Monoclinic C5H4F2OS2 from first principles

This crystal was modelled from C5H4Br2OS2 (C2/c) by replacing Br by F.

Method
Structure relaxed by r2SCAN+D3(BJ) in a DFT program. Relaxed separately: the hybrid HSE06+D3(BJ) and rVV10.

Computing times, on virtual CPUs of a shared AMD EPYC server
Method | k-points | One run
r2SCAN+D3(BJ) | 3×3×3 | 45 s on 1 CPU
rVV10 | 3×3×3 | 27 s on 1 CPU
r2SCAN+D3(BJ)-ATM | 3×3×3 | 22 s on 1 CPU
DD-r2SCANH+SOC | 2×2×2 | 2.5 min on 4 CPUs
HSE06+D3(BJ) | 2×2×2 | 60 s on 1 CPU
One run is the wall time to compute the 28-atom cell from scratch, at fixed geometry with those k-points, plus any analysis of its bands, orbitals and charges, which differs between methods. One run of DD-r2SCANH+SOC leaves out the run for its permittivity. Semilocal runs correct the energies, forces and stresses of HSE06+D3(BJ) for a coarse k-mesh, and a single run's time leaves them out.

The formation energy's elemental references include diamond-cubic C and the S8 molecule. HSE06+D3(BJ): In tests on layered crystals, this functional made a layer's own lattice about 1% too small, and put the layers about 3% too close. The HSE06+D3(BJ) k-mesh is coarse, which can put its gap about 0.05 eV off.

Structure
The crystal is monoclinic, C2/c (No. 15), with a = 13.602 Å, b = 7.830 Å, c = 7.199 Å, β = 111.1°. Its sites are H 8f (0.1603, 0.313, 0.061), 8f (0.4366, 0.058, 0.114); C 4e (0, 0.149, 1/4), 8f (0.4503, 0.326, 0.182), 8f (0.3873, 0.170, 0.096); O 4e (0, 0.304, 1/4); S 8f (0.1082, 0.023, 0.395); F 8f (0.3168, 0.138, 0.196).

Properties
Property | Method and value
Band gap (eV) | r2SCAN+D3(BJ) gives 3.58, HSE06+D3(BJ) gives 4.52, rVV10 gives 3.09
Formation energy (eV/atom) | r2SCAN+D3(BJ) gives −0.468, HSE06+D3(BJ) gives −0.447, rVV10 gives −0.477
Volume per atom (Å³) | r2SCAN+D3(BJ) gives 12.77, HSE06+D3(BJ) gives 13.16, rVV10 gives 12.59
Bulk modulus (GPa) | r2SCAN+D3(BJ) gives 8, HSE06+D3(BJ) gives 8, rVV10 gives 10
Shear modulus (GPa) | r2SCAN+D3(BJ) gives 4, HSE06+D3(BJ) gives 4, rVV10 gives 5

In r2SCAN+D3(BJ) the valence edge is mainly S p, C p and O p; the conduction edge is mainly C p. The hybrid DD-r2SCANH+SOC in a DFT program disagrees on the band gap, giving 6.35 eV.

Stability
At 0 K, rVV10 finds no imaginary vibration at the zone centre.